Tetragonal W3V from first principles

This crystal was derived from W3Mo (P4/mmm) by replacing Mo by V.

Method
VASP relaxed the cell in r2SCAN, with PBE PAW potentials (V_sv, W_sv), a 500 eV cutoff, Gaussian smearing of 0.1 eV. A copy was also relaxed with the machine-learned potential PET-OMAD-S.

Computing times, on virtual CPUs of a shared Intel Xeon server
Method | k-points | One run
r2SCAN (VASP) | 9×9×13 | not given
LAK (VASP) | 9×9×13 | not given
TM (VASP) | 9×9×13 | not given
HSE06 (VASP) | 8×8×10 | not given
PET-OMAD-S | n/a | under 1 s on 1 CPU
PBEsol+DMFT (w2dynamics) | 18×12×12 | 7 min on 8 CPUs
One run is the wall time to compute the 4-atom cell from scratch, at fixed geometry with those k-points, plus any analysis of its bands, orbitals and charges, which differs between methods. HSE06 (VASP) takes its exact exchange from every second k-point along each axis. DMFT's k-points and times are for primitive cells, which can have fewer atoms, and one run covers its bands and all the iterations of its loop.

The thermal expansion is from quasi-harmonic theory to first order, for the perfect crystal. Against 74 measured crystals, r2SCAN's mean coefficient was typically 10% off, and one time in ten 30% or more. PBEsol's was no worse, at 9% and 21%. The phonons were computed in supercells, with k-meshes of their own and a smearing of 0.3 eV. The learned potential's expansion is only a rough guide: typically 10% off PBEsol's, and at times a third or more. A metal's electrons add a small part, which the learned potential leaves out. The heat capacity is that of harmonic phonons and any free electrons at the static lattice, with the work of expansion. Against 65 measured crystals, the heat capacity in r2SCAN or PBEsol was typically 1.5% off, and one time in ten 5% or more.

Properties
Property | r2SCAN | PET-OMAD-S
Formation energy (eV/atom) | −0.082 | −0.063
Volume per atom (Å³) | 15.28 | 15.04
Mean linear thermal expansion coefficient at 300 K (10⁻⁶/K) | 4.66 | 5.33
Heat capacity at constant pressure at 300 K (J/(K·mol of atoms)) | 23.6 | 23.5

It has no band gap in r2SCAN, and the states at the Fermi level are mainly W d and V d. It has none in HSE06 either. Dynamical mean-field theory (PBEsol+DMFT in w2dynamics; U = 4.9 eV and J = 0.64 eV on V d) describes the paramagnet at 600 K. Such results depend on U and J. The paramagnet is a Fermi liquid. It has a mass enhancement of 1.1 and no large unscreened d moment.

Stability
At 0 K, r2SCAN finds no imaginary vibration at the zone centre.

Structure
data_W3V
_symmetry_space_group_name_H-M 'P4/mmm'
_symmetry_Int_Tables_number 123
_cell_length_a 4.419
_cell_length_b 4.419
_cell_length_c 3.13
_cell_angle_alpha 90
_cell_angle_beta 90
_cell_angle_gamma 90
loop_
_atom_site_label
_atom_site_fract_x
_atom_site_fract_y
_atom_site_fract_z
V1 0.5 0.5 0
W1 0 0 0
W2 0 0.5 0.5